Relaxed structures: MoCu2

In MoCu2, every Mo atom was replaced by Cr, Nb or Ta. Each began in the structure of MoCu2, and the atoms and the lattice relaxed within its symmetry.

MoCu2 (I4/mmm), relaxed in SG4 (VASP):
{"group": "I4/mmm", "cell": {"a": 2.61, "c": 11.207}, "sites": [["Cu", "4e", 0, 0, 0.3261], ["Mo", "2a", 0, 0, 0]]}

MoCu2 (I4/mmm), relaxed in optB88-vdW (VASP):
{"group": "I4/mmm", "cell": {"a": 2.637, "c": 11.41}, "sites": [["Cu", "4e", 0, 0, 0.3262], ["Mo", "2a", 0, 0, 0]]}

MoCu2 (I4/mmm), relaxed in MS2 (VASP):
{"group": "I4/mmm", "cell": {"a": 2.632, "c": 10.946}, "sites": [["Cu", "4e", 0, 0, 0.3248], ["Mo", "2a", 0, 0, 0]]}

MoCu2 (I4/mmm), relaxed in HSEsol (our DFT code):
{"group": "I4/mmm", "cell": {"a": 2.582, "c": 11.371}, "sites": [["Cu", "4e", 0, 0, 0.3262], ["Mo", "2a", 0, 0, 0]]}

MoCu2 (I4/mmm), relaxed in HSE06 (our DFT code):
{"group": "I4/mmm", "cell": {"a": 2.604, "c": 11.528}, "sites": [["Cu", "4e", 0, 0, 0.3267], ["Mo", "2a", 0, 0, 0]]}

CrCu2 (I4/mmm), not the ground state, relaxed in r2SCAN (our DFT code) (doubtful):
{"group": "I4/mmm", "cell": {"a": 2.406, "c": 11.796}, "sites": [["Cr", "2a", 0, 0, 0], ["Cu", "4e", 0, 0, 0.3323]]}

CrCu2 (I4/mmm), not the ground state, relaxed in PBEsol (our DFT code) (doubtful):
{"group": "I4/mmm", "cell": {"a": 2.402, "c": 11.69}, "sites": [["Cr", "2a", 0, 0, 0], ["Cu", "4e", 0, 0, 0.3325]]}

CrCu2 (I4/mmm), not the ground state, relaxed in SG4 (VASP) (doubtful):
{"group": "I4/mmm", "cell": {"a": 2.406, "c": 11.716}, "sites": [["Cr", "2a", 0, 0, 0], ["Cu", "4e", 0, 0, 0.3325]]}

CrCu2 (I4/mmm), not the ground state, relaxed in optB88-vdW (VASP) (doubtful):
{"group": "I4/mmm", "cell": {"a": 2.427, "c": 11.942}, "sites": [["Cr", "2a", 0, 0, 0], ["Cu", "4e", 0, 0, 0.3329]]}

CrCu2 (I4/mmm), not the ground state, relaxed in MS2 (VASP) (doubtful):
{"group": "I4/mmm", "cell": {"a": 2.391, "c": 11.667}, "sites": [["Cr", "2a", 0, 0, 0], ["Cu", "4e", 0, 0, 0.3327]]}

CrCu2 (I4/mmm), not the ground state, relaxed in HSE06 (our DFT code) (doubtful):
{"group": "I4/mmm", "cell": {"a": 2.404, "c": 12.003}, "sites": [["Cr", "2a", 0, 0, 0], ["Cu", "4e", 0, 0, 0.3329]]}

NbCu2 (I4/mmm), relaxed in PBEsol (our DFT code):
{"group": "I4/mmm", "cell": {"a": 2.699, "c": 11.065}, "sites": [["Cu", "4e", 0, 0, 0.322], ["Nb", "2a", 0, 0, 0]]}

NbCu2 (I4/mmm), relaxed in SG4 (VASP):
{"group": "I4/mmm", "cell": {"a": 2.7, "c": 11.091}, "sites": [["Cu", "4e", 0, 0, 0.3223], ["Nb", "2a", 0, 0, 0]]}

NbCu2 (I4/mmm), relaxed in optB88-vdW (VASP):
{"group": "I4/mmm", "cell": {"a": 2.731, "c": 11.274}, "sites": [["Cu", "4e", 0, 0, 0.3226], ["Nb", "2a", 0, 0, 0]]}

NbCu2 (I4/mmm), relaxed in MS2 (VASP):
{"group": "I4/mmm", "cell": {"a": 2.721, "c": 10.952}, "sites": [["Cu", "4e", 0, 0, 0.3209], ["Nb", "2a", 0, 0, 0]]}

NbCu2 (I4/mmm), relaxed in HSE06 (our DFT code):
{"group": "I4/mmm", "cell": {"a": 2.698, "c": 11.481}, "sites": [["Cu", "4e", 0, 0, 0.3229], ["Nb", "2a", 0, 0, 0]]}

TaCu2 (I4/mmm), relaxed in PBEsol (our DFT code):
{"group": "I4/mmm", "cell": {"a": 2.746, "c": 10.727}, "sites": [["Cu", "4e", 0, 0, 0.3221], ["Ta", "2a", 0, 0, 0]]}

TaCu2 (I4/mmm), relaxed in SG4 (VASP):
{"group": "I4/mmm", "cell": {"a": 2.756, "c": 10.715}, "sites": [["Cu", "4e", 0, 0, 0.322], ["Ta", "2a", 0, 0, 0]]}

TaCu2 (I4/mmm), relaxed in optB88-vdW (VASP):
{"group": "I4/mmm", "cell": {"a": 2.771, "c": 10.988}, "sites": [["Cu", "4e", 0, 0, 0.323], ["Ta", "2a", 0, 0, 0]]}

TaCu2 (I4/mmm), relaxed in MS2 (VASP):
{"group": "I4/mmm", "cell": {"a": 2.752, "c": 10.568}, "sites": [["Cu", "4e", 0, 0, 0.3206], ["Ta", "2a", 0, 0, 0]]}

TaCu2 (I4/mmm), relaxed in HSEsol (our DFT code):
{"group": "I4/mmm", "cell": {"a": 2.743, "c": 10.825}, "sites": [["Cu", "4e", 0, 0, 0.322], ["Ta", "2a", 0, 0, 0]]}

TaCu2 (I4/mmm), relaxed in HSE06 (our DFT code):
{"group": "I4/mmm", "cell": {"a": 2.762, "c": 11.036}, "sites": [["Cu", "4e", 0, 0, 0.3229], ["Ta", "2a", 0, 0, 0]]}

NbCu2 (I4/mmm), held on the lattice of MoCu2, relaxed in r2SCAN (our DFT code):
{"group": "I4/mmm", "cell": {"a": 2.618, "c": 11.247}, "sites": [["Cu", "4e", 0, 0, 0.3219], ["Nb", "2a", 0, 0, 0]]}

NbCu2 (I4/mmm), held on the lattice of MoCu2, relaxed in PBEsol (our DFT code):
{"group": "I4/mmm", "cell": {"a": 2.606, "c": 11.191}, "sites": [["Cu", "4e", 0, 0, 0.3225], ["Nb", "2a", 0, 0, 0]]}

NbCu2 (I4/mmm), held on the lattice of MoCu2, relaxed in SG4 (VASP):
{"group": "I4/mmm", "cell": {"a": 2.61, "c": 11.207}, "sites": [["Cu", "4e", 0, 0, 0.3227], ["Nb", "2a", 0, 0, 0]]}

NbCu2 (I4/mmm), held on the lattice of MoCu2, relaxed in optB88-vdW (VASP):
{"group": "I4/mmm", "cell": {"a": 2.637, "c": 11.41}, "sites": [["Cu", "4e", 0, 0, 0.3229], ["Nb", "2a", 0, 0, 0]]}

NbCu2 (I4/mmm), held on the lattice of MoCu2, relaxed in MS2 (VASP):
{"group": "I4/mmm", "cell": {"a": 2.632, "c": 10.945}, "sites": [["Cu", "4e", 0, 0, 0.3209], ["Nb", "2a", 0, 0, 0]]}

NbCu2 (I4/mmm), held on the lattice of MoCu2, relaxed in HSE06 (our DFT code):
{"group": "I4/mmm", "cell": {"a": 2.605, "c": 11.514}, "sites": [["Cu", "4e", 0, 0, 0.323], ["Nb", "2a", 0, 0, 0]]}
